Relaxed structures: TiSe2

Superlattices of TiSe2 and TiS2 were built with (0001) interfaces. Each has n planes of Se and then n of S, and n was varied. Each stands free: its atoms and lattice relaxed, so the two kinds of layer share one in-plane lattice. The two pure crystals are given unstrained, in the same structure.

TiSeS (R3m), 2 + 2 superlattice, relaxed in r2SCAN+rVV10 (VASP):
{"group": "R3m", "cell": {"a": 3.472, "c": 36.033}, "sites": [["S", "3a", 0, 0, 0.377], ["S", "3a", 0, 0, 0.7872], ["Se", "3a", 0, 0, 0.208], ["Se", "3a", 0, 0, 0.6277], ["Ti", "3a", 0, 0, 0.0821], ["Ti", "3a", 0, 0, 0.9179]]}

TiSeS (R3m), 2 + 2 superlattice, relaxed in rev-vdW-DF2 (VASP):
{"group": "R3m", "cell": {"a": 3.444, "c": 35.783}, "sites": [["S", "3a", 0, 0, 0.2123], ["S", "3a", 0, 0, 0.6242], ["Se", "3a", 0, 0, 0.3709], ["Se", "3a", 0, 0, 0.7927], ["Ti", "3a", 0, 0, 0.0817], ["Ti", "3a", 0, 0, 0.9182]]}

TiSeS (R-3m), 4 + 4 superlattice, relaxed in r2SCAN+rVV10 (VASP):
{"group": "R-3m", "cell": {"a": 3.475, "c": 72.053}, "sites": [["S", "6c", 0, 0, 0.1081], ["S", "6c", 0, 0, 0.1869], ["Se", "6c", 0, 0, 0.3121], ["Se", "6c", 0, 0, 0.3976], ["Ti", "6c", 0, 0, 0.0428], ["Ti", "6c", 0, 0, 0.4607]]}

TiSeS (R-3m), 4 + 4 superlattice, relaxed in rev-vdW-DF2 (VASP):
{"group": "R-3m", "cell": {"a": 3.444, "c": 71.565}, "sites": [["S", "6c", 0, 0, 0.1078], ["S", "6c", 0, 0, 0.1863], ["Se", "6c", 0, 0, 0.3128], ["Se", "6c", 0, 0, 0.3982], ["Ti", "6c", 0, 0, 0.0427], ["Ti", "6c", 0, 0, 0.4608]]}

TiS2 (R-3m), relaxed in r2SCAN+rVV10 (VASP):
{"group": "R-3m", "cell": {"a": 3.411, "c": 34.922}, "sites": [["S", "6c", 0, 0, 0.211], ["S", "6c", 0, 0, 0.375], ["Ti", "6c", 0, 0, 0.082]]}

TiS2 (R-3m), relaxed in rev-vdW-DF2 (VASP):
{"group": "R-3m", "cell": {"a": 3.383, "c": 34.651}, "sites": [["S", "6c", 0, 0, 0.2104], ["S", "6c", 0, 0, 0.3739], ["Ti", "6c", 0, 0, 0.0817]]}
